Crystal record: Cs3NiPb4 (Cmcm)

The starting structure is that of Rb3LiPb4 (Cmcm), with Li replaced by Ni, and Rb replaced by Cs.

Method
VASP relaxed the atoms and the lattice in PBE, with PBE PAW potentials (Ni_pv, Cs_sv, Pb_d), a 520 eV cutoff, Gaussian smearing of 0.1 eV and 4×4×3 k-points along the computed cell's own vectors. The spins are collinear and spin–orbit coupling is left out, so no moment has an orbital part. An atom's moment is the part within a sphere round it, so the atoms' moments needn't add up to the cell's.

Computing times, on virtual CPUs of a shared server
Method | k-points | Work | Runs | Total CPU time
PBE (VASP) | 4×4×3 | 1 cell of 16 atoms, relaxed | 4 | 4.6 h
A total includes any relaxation, mostly from another method's geometry, and further runs for band edges, spin states, other properties or references, whose cells and meshes can differ.

The PBE formation energy is against the pure elements, each relaxed by the same method, and has no fitted corrections. In a test on known compounds, such values lay typically 0.05 eV per atom from measured enthalpies, and over 0.18 in one case of ten. It doesn't show whether the crystal is stable against other compounds.

Results
Property | Method and value
Net spin moment of the 16-atom cell | PBE gives 0.00 μB
Formation energy | PBE gives −0.093 eV/atom
Volume | PBE gives 41.35 Å³ per atom

In PBE the state given has no atom with a moment of 0.1 μB or more, and no gap or one of under 0.1 eV. Its spins started with sizes of 1.5 μB on Ni. The crystal was first relaxed from a start with parallel spins, and one other pattern of signs was then tried at that geometry. That ended with much the same moments as the first. An order that wasn't tried may lie lower. The relaxation kept the symmetry of the atoms and their starting spins. Any distortions of under 0.02 Å were then averaged out.

Structure
The crystal is orthorhombic, Cmcm (No. 63), with a = 7.696 Å, b = 17.219 Å, c = 9.985 Å. These and the sites are of the conventional cell, and the computed one has 16 atoms.

Element | Site | Position | Spin moment in PBE (μB)
Ni | 4a | 0, 0, 0 | 0.00
Cs | 4c | 0, 0.2156, 3/4 | 0.00
Cs | 8f | 0, 0.3814, 0.0274 | 0.00
Pb | 8g | 0.2001, 0.0090, 1/4 | 0.00
Pb | 8f | 0, 0.1459, 0.0947 | 0.00